Computed properties of Hg3Zn2CdSe3Te3 (Cm)

Hg3Zn2CdSe3Te3 was built from MgCdSeTe (R3m) by replacing 66.7% of the Cd by Zn in an ordered pattern, then replacing Mg by Hg.

How was it computed?
r2SCAN: meta-GGA DFT (VASP), gave the structure
HSE06: hybrid DFT (VASP), at the r2SCAN geometry
PBEsol: plane-wave DFT (GPAW), relaxed for itself

Computing times, on virtual CPUs of a shared Intel Xeon server
Method | k-points | One run
r2SCAN (VASP) | 4×4×4 | not given
r2SCAN (GPAW) | 4×4×4 | 11 min on 8 CPUs
PBEsol (GPAW) | 4×4×4 | 5.6 min on 6 CPUs
TM (VASP) | 4×4×4 | not given
HSE06 (VASP) | 2×2×2 | not given
HSE12s (VASP) | 2×2×2 | not given
One run is the wall time to compute the 12-atom cell from scratch, at fixed geometry with those k-points, plus any analysis of its bands, orbitals and charges, which differs between methods.

Spin-orbit coupling is left out of the properties listed below, though the crystal holds Hg and Te.

What does the calculation predict?
Property | r2SCAN | HSE06 | PBEsol
Band gap (eV) | 0.00 | 0.44 | 0.00
Formation energy (eV/atom) | −0.425 | n/a | −0.334
Volume per atom (Å³) | 30.05 | n/a | 29.26

It has no band gap in r2SCAN.

What is known of its stability?
At 0 K, the machine-learned potential PET-MAD-S 1.6 finds no imaginary vibration at the zone centre.

Where are the atoms?
The crystal is monoclinic (Cm). Its primitive cell in POSCAR format:
Hg3Zn2CdSe3Te3
1.0
2.2019 -1.2712 -7.1409
-6.6106 3.8166 -0.002
6.6131 3.821 0.001
Hg Se Zn Cd Te
3 3 2 1 3
Direct
0.9889 0.9997 0.0066
0.9894 0.3296 0.6667
0.9889 0.6597 0.3267
0.123 0.0412 0.3361
0.123 0.3717 0.9972
0.102 0.7037 0.6667
0.4657 0.1557 0.3342
0.4657 0.4881 0.9991
0.4716 0.8235 0.6667
0.5934 0.8654 0.0185
0.5946 0.2147 0.6667
0.5934 0.5135 0.3148

Zn has 1 Se at 2.45 and 3 Te at 2.64 to 2.65 Å; Cd has 1 Se at 2.64 and 3 Te at 2.81 to 2.82 Å; Hg has 3 Se at 2.69 to 2.71 and 1 Te at 2.82 to 2.83 Å.